Crystal record: Zr2HfN (P63/mmc)

This crystal was modelled from Zr2TiN (P63/mmc; itself made from Zr2AlN by substitution) by replacing Ti by Hf.

The geometry is from r2SCAN (our DFT code, 500 eV cutoff) under symmetry constraints. Values from the hybrid HSE06 (our DFT code), PBEsol (our DFT code) and the machine-learned potential PET-OMAD-S follow a separate relaxation.

Computing times, on virtual CPUs of a shared AMD EPYC server
Method | k-points | One run
r2SCAN (our DFT code) | 15×15×3 | 59 s on 1 CPU
r2SCAN (VASP) | 15×15×3 | not given
PBEsol (our DFT code) | 15×15×3 | 35 s on 1 CPU
r2SCAN+D3(BJ)-ATM (our DFT code) | 15×15×3 | 42 s on 1 CPU
MS-PBEl (VASP) | 15×15×3 | not given
HSE06 (our DFT code) | 12×12×3 | 39 s on 8 CPUs
HSEsol (our DFT code) | 12×12×3 | 40 s on 8 CPUs
PET-OMAD-S | n/a | under 1 s on 1 CPU
One run is the wall time to compute the 8-atom cell from scratch, at fixed geometry with those k-points, plus any analysis of its bands, orbitals and charges, which differs between methods.

HSE06 tends to make a metal's bands too wide and its moments too large, so a GGA is often nearer to measurement. The density of states is a broadened average over interpolated bands, and can be 20% or more from the value at the Fermi level itself.

Property | Method and value
Formation energy (eV/atom) | r2SCAN gives −0.976, HSE06 gives −0.943, PBEsol gives −0.959, PET-OMAD-S gives −1.001
Volume per atom (Å³) | r2SCAN gives 17.87, HSE06 gives 17.81, PBEsol gives 17.36, PET-OMAD-S gives 17.40
Bulk modulus (GPa) | PBEsol gives 141, PET-OMAD-S gives 122
Density of states at E_F (states/eV per atom) | r2SCAN gives 0.85, HSE06 gives 0.64, PBEsol gives 0.93
Shear modulus (GPa) | PBEsol gives 56, PET-OMAD-S gives 57
Debye temperature from elasticity (K) | PBEsol gives 323, PET-OMAD-S gives 324

It has no band gap in r2SCAN, and the states at the Fermi level are mainly Zr d and Hf d. It has none in HSE06 or HSEsol either.

At 0 K, PBEsol finds an imaginary vibration in a supercell of 400 atoms, which may only come from too few k-points.

The crystal is hexagonal (P63/mmc). Its primitive cell in fractional coordinates:
a, b, c = 3.245, 3.245, 15.672 Å; α, β, γ = 90°, 90°, 120°
N 0 0 0.5
N 0 0 0
Hf 0.6667 0.3333 0.25
Hf 0.3333 0.6667 0.75
Zr 0.6667 0.3333 0.5832
Zr 0.3333 0.6667 0.0832
Zr 0.3333 0.6667 0.4168
Zr 0.6667 0.3333 0.9168